Crystal record: CsAg2CdF5 (Immm)

This crystal was derived from CsK2CdF5 (Immm) by replacing K by Rb, then replacing Rb by Ag.

How was it computed?
Structure relaxed by r2SCAN in the program VASP. Also run on that structure: the hybrid HSE06 (VASP). Relaxed separately: PBEsol (VASP).

Computing times, on virtual CPUs of a shared AMD EPYC server
Method | k-points | One run
r2SCAN (VASP) | 6×6×6 | not given
PBEsol (VASP) | 6×6×6 | not given
SCAN (GPAW) | 6×6×6 | 10 min on 8 CPUs
HLE17 (VASP) | 6×6×6 | not given
HSE06 (VASP) | 4×4×4 | not given
HSE06+BSE (VASP) | 5×5×5 | not given
One run is the wall time to compute the 9-atom cell from scratch, at fixed geometry with those k-points, plus any analysis of its bands, orbitals and charges, which differs between methods. The time of a method with +BSE in its name includes its semilocal bands and screening, but not the run whose gap it borrows.

A machine-learned potential finds that this structure, once disturbed, distorts and gains at least 15 meV per atom. Optical values are for the mean permittivity over polarisations, from direct transitions, broadened by 0.1 eV or more, and lack excitons, local fields and phonons. They have a k-mesh of their own (10×10×10), which can leave them a few per cent off. For HSE06 they come from the transitions of r2SCAN, all moved by the difference between the direct gaps, which can jump by a few tenths of an eV where that gap changes its k-point or its bands. The onset of absorption is not the band gap. In tests on known crystals, it was typically 23% too low in PBEsol and 8% too low in r2SCAN, but 9% too high with the hybrid HSE06. In tests on transparent crystals, the index at 589 nm was typically 11% too high in PBEsol and 6% too high in r2SCAN, and 3 or 4% off with the hybrid HSE06.

Where are the atoms?
The crystal is orthorhombic (Immm). Its primitive cell in extended XYZ format, in Å:
9
Lattice="0 0 -4.4081 0 -6.3219 0 -5.6897 3.1609 2.2041" pbc="T T T"
F 0 -3.161 0
F -1.616 -4.675 -2.204
F -4.074 1.514 0
F -1.616 -1.647 -2.204
F -4.074 -1.514 0
Ag -2.451 -3.161 0
Ag -3.239 0 -2.204
Cd 0 -3.161 -2.204
Cs 0 0 0

Cd has 6 F at 2.20 to 2.21 Å; Ag has 7 F at 2.31 to 2.80 Å.

What does the calculation predict?
Property | r2SCAN | HSE06 | PBEsol
Band gap (eV) | 1.75 | 3.18 | 1.07
Formation energy (eV/atom) | −1.964 | n/a | −1.680
Volume per atom (Å³) | 17.62 | n/a | 17.36
Onset of strong absorption (10 per μm), in eV | 4.80 | 6.02 | 4.04
Reflectance at 589 nm (%) | 6.8 | 5.4 | 9.0
Refractive index at 589 nm | 1.71 | 1.60 | 1.85

In r2SCAN the gap is indirect; the valence edge is mainly Ag d and F p; the conduction edge is mainly Ag s and Cd s. LDA in the program GPAW disagrees on the volume per atom, giving 16.12 Å³. Excitons were added by the Bethe-Salpeter equation (HSE06+BSE, in VASP), on r2SCAN bands moved rigidly to the gap of HSE06. In tests, such excitons' binding energies lay 10 to 90% above those of published calculations. The ions are held still. In a polar crystal their screening weakens the real binding, at times severalfold if it is well under 1 eV. In HSE06+BSE, the lowest direct exciton's binding energy is 1.04 eV. The binding energy counts from the smallest direct gap, and that exciton is dark or weak.

What is known of its stability?
At 0 K, PBEsol in the program GPAW finds it unstable against strain.